Relaxed structures: Zn6S2SeTe3

In Zn6S2SeTe3, every Zn atom was replaced by Mg, Cd or Hg. Each began in the structure of Zn6S2SeTe3, and the atoms and the lattice relaxed within its symmetry.

Zn6S2SeTe3 (P3m1), relaxed in r2SCAN (VASP):
{"group": "P3m1", "cell": {"a": 4.108, "c": 20.102}, "sites": [["S", "1a", 0, 0, 0.6272], ["S", "1b", "1/3", "2/3", 0.2975], ["Se", "1b", "1/3", "2/3", 0.7811], ["Te", "1a", 0, 0, 0.1311], ["Te", "1c", "2/3", "1/3", 0.4609], ["Te", "1c", "2/3", "1/3", 0.9505], ["Zn", "1a", 0, 0, 0.0008], ["Zn", "1a", 0, 0, 0.5115], ["Zn", "1b", "1/3", "2/3", 0.1818], ["Zn", "1b", "1/3", "2/3", 0.6588], ["Zn", "1c", "2/3", "1/3", 0.3296], ["Zn", "1c", "2/3", "1/3", 0.8193]]}

Zn6S2SeTe3 (P3m1), relaxed in PBEsol (GPAW):
{"group": "P3m1", "cell": {"a": 4.075, "c": 19.962}, "sites": [["S", "1a", 0, 0, 0.6273], ["S", "1b", "1/3", "2/3", 0.2977], ["Se", "1b", "1/3", "2/3", 0.7811], ["Te", "1a", 0, 0, 0.131], ["Te", "1c", "2/3", "1/3", 0.4607], ["Te", "1c", "2/3", "1/3", 0.9505], ["Zn", "1a", 0, 0, 0.001], ["Zn", "1a", 0, 0, 0.5114], ["Zn", "1b", "1/3", "2/3", 0.1819], ["Zn", "1b", "1/3", "2/3", 0.6585], ["Zn", "1c", "2/3", "1/3", 0.3295], ["Zn", "1c", "2/3", "1/3", 0.8195]]}

Mg6S2SeTe3 (P3m1), relaxed in r2SCAN (VASP):
{"group": "P3m1", "cell": {"a": 4.306, "c": 21.252}, "sites": [["Mg", "1a", 0, 0, 0.0004], ["Mg", "1a", 0, 0, 0.5132], ["Mg", "1b", "1/3", "2/3", 0.1842], ["Mg", "1b", "1/3", "2/3", 0.6588], ["Mg", "1c", "2/3", "1/3", 0.3295], ["Mg", "1c", "2/3", "1/3", 0.8168], ["S", "1a", 0, 0, 0.6282], ["S", "1b", "1/3", "2/3", 0.2991], ["Se", "1b", "1/3", "2/3", 0.7797], ["Te", "1a", 0, 0, 0.1314], ["Te", "1c", "2/3", "1/3", 0.4606], ["Te", "1c", "2/3", "1/3", 0.9481]]}

Mg6S2SeTe3 (P3m1), relaxed in PBEsol (GPAW):
{"group": "P3m1", "cell": {"a": 4.292, "c": 21.212}, "sites": [["Mg", "1a", 0, 0, 0.0005], ["Mg", "1a", 0, 0, 0.5134], ["Mg", "1b", "1/3", "2/3", 0.1846], ["Mg", "1b", "1/3", "2/3", 0.6583], ["Mg", "1c", "2/3", "1/3", 0.3293], ["Mg", "1c", "2/3", "1/3", 0.8166], ["S", "1a", 0, 0, 0.6285], ["S", "1b", "1/3", "2/3", 0.2997], ["Se", "1b", "1/3", "2/3", 0.7795], ["Te", "1a", 0, 0, 0.1314], ["Te", "1c", "2/3", "1/3", 0.4603], ["Te", "1c", "2/3", "1/3", 0.9477]]}

Cd6S2SeTe3 (P3m1), relaxed in r2SCAN (VASP):
{"group": "P3m1", "cell": {"a": 4.426, "c": 21.731}, "sites": [["Cd", "1a", 0, 0, 0.0008], ["Cd", "1a", 0, 0, 0.5112], ["Cd", "1b", "1/3", "2/3", 0.1815], ["Cd", "1b", "1/3", "2/3", 0.6588], ["Cd", "1c", "2/3", "1/3", 0.3298], ["Cd", "1c", "2/3", "1/3", 0.8195], ["S", "1a", 0, 0, 0.6282], ["S", "1b", "1/3", "2/3", 0.2985], ["Se", "1b", "1/3", "2/3", 0.7813], ["Te", "1a", 0, 0, 0.1304], ["Te", "1c", "2/3", "1/3", 0.4602], ["Te", "1c", "2/3", "1/3", 0.9498]]}

Cd6S2SeTe3 (P3m1), relaxed in PBEsol (GPAW):
{"group": "P3m1", "cell": {"a": 4.371, "c": 21.482}, "sites": [["Cd", "1a", 0, 0, 0.0011], ["Cd", "1a", 0, 0, 0.5111], ["Cd", "1b", "1/3", "2/3", 0.1817], ["Cd", "1b", "1/3", "2/3", 0.6585], ["Cd", "1c", "2/3", "1/3", 0.3298], ["Cd", "1c", "2/3", "1/3", 0.8197], ["S", "1a", 0, 0, 0.6281], ["S", "1b", "1/3", "2/3", 0.2985], ["Se", "1b", "1/3", "2/3", 0.7814], ["Te", "1a", 0, 0, 0.1303], ["Te", "1c", "2/3", "1/3", 0.46], ["Te", "1c", "2/3", "1/3", 0.9499]]}

Hg6S2SeTe3 (P3m1), relaxed in r2SCAN (VASP):
{"group": "P3m1", "cell": {"a": 4.457, "c": 21.862}, "sites": [["Hg", "1a", 0, 0, 0.0016], ["Hg", "1a", 0, 0, 0.5104], ["Hg", "1b", "1/3", "2/3", 0.1809], ["Hg", "1b", "1/3", "2/3", 0.6585], ["Hg", "1c", "2/3", "1/3", 0.3306], ["Hg", "1c", "2/3", "1/3", 0.8207], ["S", "1a", 0, 0, 0.6274], ["S", "1b", "1/3", "2/3", 0.2976], ["Se", "1b", "1/3", "2/3", 0.7816], ["Te", "1a", 0, 0, 0.13], ["Te", "1c", "2/3", "1/3", 0.4601], ["Te", "1c", "2/3", "1/3", 0.9506]]}

Hg6S2SeTe3 (P3m1), relaxed in PBEsol (GPAW):
{"group": "P3m1", "cell": {"a": 4.417, "c": 21.684}, "sites": [["Hg", "1a", 0, 0, 0.0016], ["Hg", "1a", 0, 0, 0.5103], ["Hg", "1b", "1/3", "2/3", 0.1807], ["Hg", "1b", "1/3", "2/3", 0.6585], ["Hg", "1c", "2/3", "1/3", 0.3304], ["Hg", "1c", "2/3", "1/3", 0.8211], ["S", "1a", 0, 0, 0.6274], ["S", "1b", "1/3", "2/3", 0.2976], ["Se", "1b", "1/3", "2/3", 0.7819], ["Te", "1a", 0, 0, 0.1298], ["Te", "1c", "2/3", "1/3", 0.4599], ["Te", "1c", "2/3", "1/3", 0.9507]]}
